Relaxed structures: Se

The amount of P in Se was varied, by putting it in place of one Se atom in cells of 27, 18 and 9 atoms. In each cell the atoms and the lattice relaxed.

Se (P3221), relaxed in rev-vdW-DF2 (VASP):
{"group": "P3_221", "cell": {"a": 4.114, "c": 5.163}, "sites": [["Se", "3b", 0, 0.2463, "5/6"]]}

P substituting for Se in Se (P3221), 3.7% P, relaxed in r2SCAN+D3(BJ) (VASP) (doubtful):
27
Lattice="0 -7.2768 -4.9507 6.4599 3.7158 -5.0547 6.4599 -3.7158 5.0547" pbc="T T T"
Se 6.235 -4.52 -7.632
Se 5.976 -2.883 -5.91
Se 3.841 -6.459 -5.833
Se 8.202 -6.374 -5.716
Se 2.982 -3.858 -4.157
Se 7.447 -3.589 -4.161
Se 5.189 -0.161 -4.162
P 1.241 -7.285 -4.114
Se 5.26 -7.285 -4.114
Se 9.694 -7.285 -4.114
Se 1.44 -5.011 -2.85
Se 8.202 -8.197 -2.512
Se 5.999 -4.487 -2.486
Se 10.259 -4.441 -2.528
Se 3.701 -0.976 -2.492
Se 8.151 -0.758 -2.473
Se 3.841 -8.112 -2.395
Se 8.151 -6.536 -0.805
Se 3.701 -6.318 -0.785
Se 5.999 -2.807 -0.791
Se 10.259 -2.853 -0.749
Se 6.235 -10.051 -0.596
Se 1.44 -2.283 -0.428
Se 5.189 -7.133 0.885
Se 7.447 -3.705 0.883
Se 2.982 -3.436 0.88
Se 5.976 -4.411 2.632

P substituting for Se in Se (P3221), 3.7% P, relaxed in rev-vdW-DF2 (VASP):
27
Lattice="0 -6.9884 -5.0762 6.1599 3.566 -5.1792 6.1599 -3.566 5.1792" pbc="T T T"
Se 5.797 -4.326 -7.797
Se 3.618 -6.11 -5.961
Se 5.687 -2.599 -6.022
Se 7.723 -6.073 -5.903
Se 2.987 -3.603 -4.302
Se 7.178 -3.461 -4.264
Se 5.077 -0.071 -4.268
P 1.162 -6.996 -4.219
Se 5.092 -6.996 -4.219
Se 9.247 -6.996 -4.219
Se 1.453 -4.713 -2.842
Se 5.659 -4.377 -2.553
Se 9.762 -4.353 -2.567
Se 3.527 -0.96 -2.565
Se 3.618 -7.883 -2.476
Se 7.723 -7.919 -2.535
Se 7.702 -0.855 -2.527
Se 7.702 -6.15 -0.834
Se 3.527 -6.045 -0.797
Se 9.762 -2.652 -0.794
Se 5.659 -2.628 -0.809
Se 5.797 -9.667 -0.641
Se 1.453 -2.291 -0.52
Se 5.077 -6.934 0.907
Se 7.178 -3.544 0.902
Se 2.987 -3.402 0.941
Se 5.687 -4.405 2.661

P substituting for Se in Se (P3221), 3.7% P, relaxed in LDA (CP2K) (doubtful: it relaxed to a cell whose proportions differ from the given one's by over 8%):
27
Lattice="0 -6.7473 -5.0143 5.9198 3.4404 -5.1122 5.9198 -3.4404 5.1122" pbc="T T T"
Se 5.517 -4.205 -7.688
Se 3.432 -5.842 -5.871
Se 5.436 -2.439 -5.929
Se 7.387 -5.821 -5.844
P 1.131 -6.755 -4.168
Se 4.936 -6.755 -4.168
Se 8.932 -6.755 -4.168
Se 2.947 -3.456 -4.241
Se 6.946 -3.346 -4.212
Se 4.952 -0.033 -4.222
Se 1.404 -4.538 -2.75
Se 3.432 -7.668 -2.464
Se 7.387 -7.689 -2.491
Se 5.409 -4.275 -2.517
Se 9.356 -4.257 -2.523
Se 3.378 -0.944 -2.531
Se 7.374 -0.871 -2.505
Se 7.374 -5.891 -0.816
Se 3.378 -5.819 -0.79
Se 5.409 -2.487 -0.804
Se 9.356 -2.505 -0.798
Se 5.517 -9.305 -0.647
Se 1.404 -2.225 -0.572
Se 4.952 -6.729 0.901
Se 6.946 -3.416 0.891
Se 2.947 -3.306 0.92
Se 5.436 -4.323 2.608

P substituting for Se in Se (P3221), 5.56% P, relaxed in r2SCAN+D3(BJ) (VASP):
18
Lattice="0 7.1524 -0.0536 -6.4 -3.5762 0.0268 0 -0.0791 10.0491" pbc="T T T"
Se -3.344 -0.007 0.837
P -5.362 3.57 0.811
Se -1.192 3.57 0.811
Se -4.796 -1.081 2.388
Se -0.385 6.321 2.353
Se -2.628 2.686 2.497
Se -4.838 0.726 4.143
Se -0.424 0.826 4.188
Se -2.618 4.393 4.163
Se -5.369 3.53 5.835
Se -1.134 3.53 5.835
Se -3.422 -0.046 5.862
Se -2.618 2.667 7.507
Se -0.424 6.234 7.482
Se -4.838 -0.818 7.581
Se -2.628 4.374 9.173
Se -0.385 0.739 9.318
Se -4.796 0.989 9.336

P substituting for Se in Se (P3221), 5.56% P, relaxed in rev-vdW-DF2 (VASP):
18
Lattice="0 6.9586 -0.0409 -6.1645 -3.4793 0.0204 0 -0.0579 10.1983" pbc="T T T"
Se -3.113 -0.005 0.85
P -5.111 3.474 0.829
Se -1.069 3.474 0.829
Se -4.649 -1.094 2.431
Se -0.41 6.072 2.396
Se -2.577 2.541 2.536
Se -4.663 0.808 4.22
Se -0.472 0.873 4.244
Se -2.578 4.332 4.229
Se -3.177 -0.034 5.949
Se -5.119 3.446 5.929
Se -1.03 3.446 5.929
Se -2.578 2.559 7.628
Se -0.472 6.018 7.614
Se -4.663 -0.875 7.678
Se -2.577 4.35 9.321
Se -0.41 0.819 9.462
Se -4.649 1.026 9.467

P substituting for Se in Se (P3221), 5.56% P, relaxed in LDA (CP2K):
18
Lattice="0 6.7595 -0.0306 -5.9419 -3.3798 0.0153 0 -0.0425 10.0301" pbc="T T T"
Se -2.943 -0.004 0.836
P -4.876 3.376 0.821
Se -0.973 3.376 0.821
Se -4.505 -1.089 2.401
Se -0.418 5.859 2.369
Se -2.517 2.428 2.498
Se -4.508 0.851 4.155
Se -0.489 0.894 4.171
Se -2.519 4.252 4.16
Se -4.881 3.355 5.836
Se -0.954 3.355 5.836
Se -2.995 -0.025 5.851
Se -4.508 -0.9 7.546
Se -2.519 2.458 7.511
Se -0.489 5.816 7.501
Se -2.517 4.282 9.173
Se -0.418 0.85 9.302
Se -4.505 1.039 9.301

P substituting for Se in Se (P3221), 11.1% P, relaxed in r2SCAN+D3(BJ) (VASP):
9
Lattice="4.3598 0.1995 5.1861 -1.7632 3.472 4.9906 -2.1714 -3.7949 5.0427" pbc="T T T"
Se -0.489 -0.988 2.36
Se -0.314 1.204 4.459
P -0.888 3.117 5.772
Se 1.169 0.13 5.994
Se -0.249 -0.875 7.605
Se -0.245 0.8 9.308
Se 1.775 -2.879 9.41
Se 1.267 -0.055 10.954
Se -0.114 -1.009 12.626

P substituting for Se in Se (P3221), 11.1% P, relaxed in rev-vdW-DF2 (VASP):
9
Lattice="4.1492 0.0671 5.1147 -1.8936 3.3597 5.0188 -2.1112 -3.6017 5.1002" pbc="T T T"
Se -0.468 -0.963 2.388
Se -0.48 1.15 4.407
P -0.92 3.164 5.84
Se 1.087 -0.011 5.946
Se -0.422 -1.019 7.573
Se 1.729 2.522 7.585
Se -0.456 0.792 9.257
Se 1.594 -2.696 9.447
Se 1.097 -0.125 11.007

P substituting for Se in Se (P3221), 11.1% P, relaxed in LDA (CP2K):
9
Lattice="3.986 0.0371 4.9897 -1.8702 3.2736 4.9176 -2.0285 -3.4754 4.9946" pbc="T T T"
Se -0.45 -0.95 2.353
Se -0.511 1.123 4.276
Se 1.08 -0.05 5.809
Se -0.472 -1.053 7.402
Se 1.58 2.387 7.425
Se -0.508 0.825 9.05
Se 1.493 -2.557 9.245
P -2.895 -0.333 10.722
Se 1.075 -0.132 10.777
